Crystal record: Nd2Os3Co2C4 (Pbam)

The starting structure is that of Sc2Os5B4 (Pbam), with Sc replaced by Nd, the Os on one of its sites replaced by Co, and B replaced by C.

Method
VASP relaxed the atoms and the lattice in PBE, with PBE PAW potentials (C, Co, Nd_3, Os), a 520 eV cutoff, Gaussian smearing of 0.1 eV and 3×3×9 k-points along the computed cell's own vectors. The spins are collinear and spin–orbit coupling is left out, so no moment has an orbital part. An atom's moment is the part within a sphere round it, so the atoms' moments needn't add up to the cell's.

Computing times, on virtual CPUs of a shared server
Method | k-points | Work | Runs | Total CPU time
PBE (VASP) | 3×3×9 | 1 cell of 22 atoms, relaxed | 8 | 4.2 h
A total includes any relaxation, mostly from another method's geometry, and further runs for band edges, spin states, other properties or references, whose cells and meshes can differ.

A machine-learned potential finds that the relaxed structure, once disturbed, distorts and gains about 254 meV per atom or more. The atoms moved far, or the cell changed much in shape, as it relaxed. So its bonds may not be those of the starting structure. The 4f electrons of Nd are frozen in the core, as in Nd³⁺, so no computed moment includes theirs. By Hund's rules the free ion has 3.27 μB, from spin and orbit together, and a crystal's field can lower that. The PBE formation energy is against the pure elements, each relaxed by the same method, and has no fitted corrections. In a test on known compounds, such values lay typically 0.05 eV per atom from measured enthalpies, and over 0.18 in one case of ten.

Results
Property | Method and value
Net spin moment of the 22-atom cell, without the 4f electrons of Nd | PBE gives 0.00 μB
Formation energy | PBE gives 0.497 eV/atom
Volume | PBE gives 15.13 Å³ per atom

In PBE the state given has no atom with a moment of 0.1 μB or more, and no gap or one of under 0.1 eV. Its spins started with sizes of 2.5 μB on Co. The crystal was first relaxed from a start with parallel spins, and two other patterns of signs were then tried at that geometry. Both ended with much the same moments as the first. An order that wasn't tried may lie lower. The relaxation kept the symmetry of the atoms and their starting spins. Any distortions of under 0.02 Å were then averaged out.

As the formation energy is positive, the crystal is unstable against its elements in this method.

Structure
The crystal is orthorhombic, Pbam (No. 55), with a = 9.658 Å, b = 10.811 Å, c = 3.188 Å. These and the sites are of the conventional cell, and the computed one has 22 atoms.

Element | Site | Position | Spin moment in PBE, without the 4f electrons of Nd (μB)
C | 4h | 0.1436, 0.4762, 1/2 | 0.00
C | 4h | 0.0908, 0.0802, 1/2 | 0.00
Co | 4g | 0.0153, 0.1139, 0 | 0.00
Nd | 4h | 0.3049, 0.2369, 1/2 | 0.00
Os | 4g | 0.2668, 0.4879, 0 | 0.00
Os | 2c | 0, 1/2, 0 | 0.00